Relaxed structures: SnPtSSe3

In SnPtSSe3, every Sn atom was replaced by Zr or Hf. Each began in the structure of SnPtSSe3, and the atoms and the lattice relaxed within its symmetry.

SnPtSSe3 (P3m1), relaxed in rVV10 (our DFT code):
{"group": "P3m1", "cell": {"a": 3.838, "c": 11.061}, "sites": [["Pt", "1b", "1/3", "2/3", 0.005], ["S", "1a", 0, 0, 0.3566], ["Se", "1a", 0, 0, 0.8866], ["Se", "1c", "2/3", "1/3", 0.1229], ["Se", "1c", "2/3", "1/3", 0.6385], ["Sn", "1b", "1/3", "2/3", 0.4905]]}

SnPtSSe3 (P3m1), relaxed in optB88-vdW (Quantum ESPRESSO):
{"group": "P3m1", "cell": {"a": 3.796, "c": 11.185}, "sites": [["Pt", "1b", "1/3", "2/3", 0.0052], ["S", "1a", 0, 0, 0.3584], ["Se", "1a", 0, 0, 0.8889], ["Se", "1c", "2/3", "1/3", 0.1209], ["Se", "1c", "2/3", "1/3", 0.636], ["Sn", "1b", "1/3", "2/3", 0.4906]]}

SnPtSSe3 (P3m1), relaxed in HSE06+D3(BJ) (our DFT code):
{"group": "P3m1", "cell": {"a": 3.698, "c": 10.882}, "sites": [["Pt", "1b", "1/3", "2/3", 0.0042], ["S", "1a", 0, 0, 0.3594], ["Se", "1a", 0, 0, 0.8865], ["Se", "1c", "2/3", "1/3", 0.1217], ["Se", "1c", "2/3", "1/3", 0.637], ["Sn", "1b", "1/3", "2/3", 0.4912]]}

SnPtSSe3 (P3m1), relaxed in LDA (SIESTA) (doubtful: it relaxed to a cell whose proportions differ from the given one's by over 8%):
{"group": "P3m1", "cell": {"a": 3.763, "c": 10.474}, "sites": [["Pt", "1b", "1/3", "2/3", 0.007], ["S", "1a", 0, 0, 0.3484], ["Se", "1a", 0, 0, 0.8834], ["Se", "1c", "2/3", "1/3", 0.13], ["Se", "1c", "2/3", "1/3", 0.6428], ["Sn", "1b", "1/3", "2/3", 0.4883]]}

HfPtSSe3 (P3m1), relaxed in optB88-vdW (Quantum ESPRESSO):
{"group": "P3m1", "cell": {"a": 3.722, "c": 11.642}, "sites": [["Hf", "1b", "1/3", "2/3", 0.4916], ["Pt", "1b", "1/3", "2/3", 0.0019], ["S", "1a", 0, 0, 0.3724], ["Se", "1a", 0, 0, 0.887], ["Se", "1c", "2/3", "1/3", 0.1169], ["Se", "1c", "2/3", "1/3", 0.6304]]}

HfPtSSe3 (P3m1), relaxed in HSE06+D3(BJ) (our DFT code):
{"group": "P3m1", "cell": {"a": 3.659, "c": 11.079}, "sites": [["Hf", "1b", "1/3", "2/3", 0.492], ["Pt", "1b", "1/3", "2/3", 0.0015], ["S", "1a", 0, 0, 0.3661], ["Se", "1a", 0, 0, 0.8841], ["Se", "1c", "2/3", "1/3", 0.119], ["Se", "1c", "2/3", "1/3", 0.6373]]}

HfPtSSe3 (P3m1), relaxed in LDA (SIESTA):
{"group": "P3m1", "cell": {"a": 3.655, "c": 11.081}, "sites": [["Hf", "1b", "1/3", "2/3", 0.4923], ["Pt", "1b", "1/3", "2/3", 0.0005], ["S", "1a", 0, 0, 0.3681], ["Se", "1a", 0, 0, 0.8788], ["Se", "1c", "2/3", "1/3", 0.1227], ["Se", "1c", "2/3", "1/3", 0.6376]]}
